Relaxed structures: Hf2WIrO8

One point defect at a time was put into Hf2WIrO8: O vacancy (next to 2 Hf and 1 Ir); Hf vacancy. The perfect cell has 24 atoms. Its lattice was held, and the atoms relaxed.

Hf2WIrO8 (Cmmm), spin-polarized, relaxed in r2SCAN (our DFT code):
{"group": "Cmmm", "cell": {"a": 6.643, "b": 6.667, "c": 6.43}, "sites": [["Hf", "4k", 0, 0, 0.257], ["Ir", "2c", 0, 0.5, 0.5], ["O", "4g", 0.2054, 0, 0], ["O", "4h", 0.1945, 0, 0.5], ["O", "8n", 0, 0.3136, 0.2416], ["W", "2b", 0, 0.5, 0]]}

Hf2WIrO8 (Cmmm), spin-polarized, relaxed in PBEsol (our DFT code) (doubtful):
{"group": "Cmmm", "cell": {"a": 6.638, "b": 6.638, "c": 6.404}, "sites": [["Hf", "4k", 0, 0, 0.2565], ["Ir", "2c", 0, 0.5, 0.5], ["O", "4g", 0.2045, 0, 0], ["O", "4h", 0.1954, 0, 0.5], ["O", "8n", 0, 0.3157, 0.2405], ["W", "2b", 0, 0.5, 0]]}

Hf2WIrO8 (Cmmm), spin-polarized, relaxed in GAM (VASP) (doubtful):
{"group": "Cmmm", "cell": {"a": 6.732, "b": 6.748, "c": 6.445}, "sites": [["Hf", "4k", 0, 0, 0.2568], ["Ir", "2c", 0, 0.5, 0.5], ["O", "4g", 0.2049, 0, 0], ["O", "4h", 0.1911, 0, 0.5], ["O", "8n", 0, 0.3127, 0.2362], ["W", "2b", 0, 0.5, 0]]}

Hf2WIrO8 (Cmmm), spin-polarized, relaxed in r2SCAN+D3(BJ)-ATM (our DFT code):
{"group": "Cmmm", "cell": {"a": 6.634, "b": 6.655, "c": 6.424}, "sites": [["Hf", "4k", 0, 0, 0.257], ["Ir", "2c", 0, 0.5, 0.5], ["O", "4g", 0.2053, 0, 0], ["O", "4h", 0.1946, 0, 0.5], ["O", "8n", 0, 0.3135, 0.2417], ["W", "2b", 0, 0.5, 0]]}

A neutral O vacancy (next to 2 Hf and 1 Ir) in Hf2WIrO8 (Cmmm), 24-atom cell, spin-polarized, relaxed in r2SCAN (our DFT code):
{"group": "Imm2", "cell": {"a": 6.667, "b": 12.859, "c": 6.643}, "sites": [["Hf", "4d", 0, 0.1214, 0.0466], ["Hf", "4d", 0, 0.3783, 0.9955], ["Ir", "2a", 0, 0, 0.4137], ["Ir", "2b", 0, 0.5, 0.5021], ["O", "2a", 0, 0, 0.873], ["O", "2b", 0, 0.5, 0.1903], ["O", "2b", 0, 0.5, 0.8024], ["O", "4d", 0, 0.2371, 0.7998], ["O", "4d", 0, 0.2635, 0.2109], ["O", "8e", 0.1858, 0.1288, 0.4578], ["O", "8e", 0.186, 0.369, 0.514], ["W", "4d", 0, 0.2484, 0.5152]]}

A neutral O vacancy (next to 2 Hf and 1 Ir) in Hf2WIrO8 (Cmmm), 24-atom cell, spin-polarized, relaxed in PBEsol (our DFT code) (doubtful):
{"group": "Imm2", "cell": {"a": 6.638, "b": 12.807, "c": 6.638}, "sites": [["Hf", "4d", 0, 0.122, 0.0065], ["Hf", "4d", 0, 0.3784, 0.9509], ["Ir", "2a", 0, 0, 0.4998], ["Ir", "2b", 0, 0.5, 0.5894], ["O", "2a", 0, 0, 0.1997], ["O", "2a", 0, 0, 0.8104], ["O", "2b", 0, 0.5, 0.1253], ["O", "4d", 0, 0.2355, 0.7881], ["O", "4d", 0, 0.2641, 0.198], ["O", "8e", 0.1833, 0.132, 0.4844], ["O", "8e", 0.1841, 0.3713, 0.5443], ["W", "4d", 0, 0.2516, 0.4845]]}

A neutral O vacancy (next to 2 Hf and 1 Ir) in Hf2WIrO8 (Cmmm), 24-atom cell, spin-polarized, relaxed in GAM (VASP) (doubtful):
{"group": "Imm2", "cell": {"a": 6.748, "b": 12.891, "c": 6.732}, "sites": [["Hf", "4d", 0, 0.124, 0.0332], ["Hf", "4d", 0, 0.3791, 0.9987], ["Ir", "2a", 0, 0, 0.4153], ["Ir", "2b", 0, 0.5, 0.5037], ["O", "2a", 0, 0, 0.8734], ["O", "2b", 0, 0.5, 0.1888], ["O", "2b", 0, 0.5, 0.8068], ["O", "4d", 0, 0.238, 0.7983], ["O", "4d", 0, 0.2618, 0.208], ["O", "8e", 0.1866, 0.3659, 0.514], ["O", "8e", 0.1874, 0.1305, 0.4643], ["W", "4d", 0, 0.248, 0.5134]]}

A neutral O vacancy (next to 2 Hf and 1 Ir) in Hf2WIrO8 (Cmmm), 24-atom cell, spin-polarized, relaxed in r2SCAN+D3(BJ)-ATM (our DFT code):
{"group": "Imm2", "cell": {"a": 6.655, "b": 12.849, "c": 6.634}, "sites": [["Hf", "4d", 0, 0.1218, 0.0046], ["Hf", "4d", 0, 0.3787, 0.9529], ["Ir", "2a", 0, 0, 0.4981], ["Ir", "2b", 0, 0.5, 0.5863], ["O", "2a", 0, 0, 0.1977], ["O", "2a", 0, 0, 0.8096], ["O", "2b", 0, 0.5, 0.1279], ["O", "4d", 0, 0.2365, 0.789], ["O", "4d", 0, 0.2631, 0.1998], ["O", "8e", 0.1859, 0.3713, 0.5426], ["O", "8e", 0.1861, 0.1309, 0.486], ["W", "4d", 0, 0.2516, 0.4846]]}

A neutral Hf vacancy in Hf2WIrO8 (Cmmm), 24-atom cell, spin-polarized, relaxed in r2SCAN (our DFT code):
23
Lattice="-6.6434 0 0 0 -6.6667 0 3.3217 3.3334 6.4297" pbc="T T T"
W 0 -3.333 0
O -5.272 0 0.006
O -1.371 0 0.006
O -4.813 -3.333 0.201
O -1.83 -3.333 0.201
O -3.322 -5.452 1.537
O 0 -4.624 1.524
O 0 -2.042 1.524
O -3.322 -1.215 1.537
Hf -3.322 -3.333 1.57
Hf 0 0 1.779
Ir -3.322 0 3.135
O -1.471 0 3.112
O 1.471 0 3.112
O -4.611 -3.333 3.242
O -2.033 -3.333 3.242
Ir 0 -3.333 3.196
Hf -3.322 -3.333 4.786
O 0 -2.069 4.913
O -3.322 -1.217 4.899
O -3.322 1.217 4.899
O 0 2.069 4.913
W 0 -3.333 6.183

A neutral Hf vacancy in Hf2WIrO8 (Cmmm), 24-atom cell, spin-polarized, relaxed in PBEsol (our DFT code):
23
Lattice="-6.638 0 0 0 -6.6383 0 3.319 3.3191 6.4037" pbc="T T T"
W 0 -3.319 0.009
O -4.802 -3.319 0.203
O -1.836 -3.319 0.203
O -3.319 -5.434 1.519
O 0 -4.598 1.543
O 0 -2.04 1.543
O -3.319 -1.204 1.519
Hf -3.319 -3.319 1.564
Hf 0 0 1.793
Ir -3.319 0 3.126
O -1.463 0 3.092
O 1.463 0 3.092
O -4.624 -3.319 3.236
O -2.014 -3.319 3.236
Ir 0 -3.319 3.196
Hf -3.319 -3.319 4.781
O 0 -2.044 4.868
O -3.319 -1.204 4.873
O -3.319 1.204 4.873
O 0 2.044 4.868
W 0 -3.319 6.151
O -1.95 -3.319 6.398
O 1.95 -3.319 6.398

A neutral Hf vacancy in Hf2WIrO8 (Cmmm), 24-atom cell, spin-polarized, relaxed in GAM (VASP):
23
Lattice="-6.732 0 0 0 -6.7484 0 3.366 3.3742 6.4454" pbc="T T T"
O -4.903 -3.374 0.233
O -1.829 -3.374 0.233
O -3.366 -5.506 1.528
O -3.366 -1.243 1.528
O 0 -4.68 1.573
Hf -3.366 -3.374 1.552
O 0 -2.068 1.573
Hf 0 0 1.793
Ir -3.366 0 3.079
O -1.497 0 3.08
O 1.497 0 3.08
O -4.665 -3.374 3.249
O -2.067 -3.374 3.249
Ir 0 -3.374 3.192
Hf -3.366 -3.374 4.802
O 0 -2.064 4.958
O -3.366 -1.267 4.971
O -3.366 1.267 4.971
O 0 2.064 4.958
W 0 -3.374 6.158
O -1.972 -3.374 6.423
O 1.972 -3.374 6.423
W -3.366 0 6.393

A neutral Hf vacancy in Hf2WIrO8 (Cmmm), 24-atom cell, spin-polarized, relaxed in r2SCAN+D3(BJ)-ATM (our DFT code):
23
Lattice="-6.6336 0 0 0 -6.6555 0 3.3168 3.3277 6.4244" pbc="T T T"
W 0 -3.328 -0.001
O -5.266 0 0.008
O -1.368 0 0.008
O -4.803 -3.328 0.194
O -1.831 -3.328 0.194
O -3.317 -5.443 1.535
O 0 -4.615 1.524
O 0 -2.04 1.524
O -3.317 -1.213 1.535
Hf -3.317 -3.328 1.568
Hf 0 0 1.779
Ir -3.317 0 3.134
O -1.467 0 3.114
O 1.467 0 3.114
O -4.604 -3.328 3.239
O -2.029 -3.328 3.239
Ir 0 -3.328 3.195
Hf -3.317 -3.328 4.782
O 0 -2.06 4.909
O -3.317 -1.216 4.894
O -3.317 1.216 4.894
O 0 2.06 4.909
W 0 -3.328 6.177
